Trigonal InGaTiAs3 from first principles

This crystal was built from InGaAlP3 (P3m1; itself made from GaP by substitution) by replacing P by As, then replacing Al by Ti.

How was it computed?
VASP relaxed the cell in PBE, with PBE PAW potentials (Ti_sv, Ga_d, As, In_d), a 520 eV cutoff, Gaussian smearing of 0.1 eV. A copy was also relaxed with the machine-learned potential SevenNet-0.

Computing times, on virtual CPUs of a shared server
Method | k-points | One run
PBE (VASP) | 10×10×4 | 4.4 min on 2 CPUs
SevenNet-0 | n/a | under 1 s on 1 CPU
One run is the wall time to compute the 6-atom cell from scratch, at fixed geometry with those k-points, plus any analysis of its bands, orbitals and charges, which differs between methods.

The density of states is a broadened average over interpolated bands, and can be 20% or more from the value at the Fermi level itself. Bulk InGaTiAs3 was computed with parallel spins. At its relaxed geometry under PBE, the lower of two antiparallel starts ends within 15 meV per magnetic atom, so the true order is left open.

What does the calculation predict?
Property | Method and value
Formation energy (eV/atom) | PBE gives −0.231, SevenNet-0 gives −0.301
Spin moment per atom (μB) | PBE gives 0.16
Volume per atom (Å³) | PBE gives 26.08, SevenNet-0 gives 25.60
Bulk modulus (GPa) | SevenNet-0 gives 46
Density of states at E_F (states/eV per atom) | PBE gives 0.51

It has no band gap in PBE, and the states at the Fermi level are mainly Ti d.

What is known of its stability?
At 0 K, SevenNet-0 finds no imaginary vibration in a supercell of 24 atoms.

Where are the atoms?
The crystal is trigonal (P3m1). Its primitive cell in POSCAR format:
InGaTiAs3
1.0
4.1543 0 0
-2.0772 3.5977 0
0 0 10.4683
Ti As Ga In
1 3 1 1
Direct
0.3333 0.6667 0.3385
0 0 0.7377
0.6667 0.3333 0.4198
0.3333 0.6667 0.0987
0.6667 0.3333 0.6614
0 0 0.9938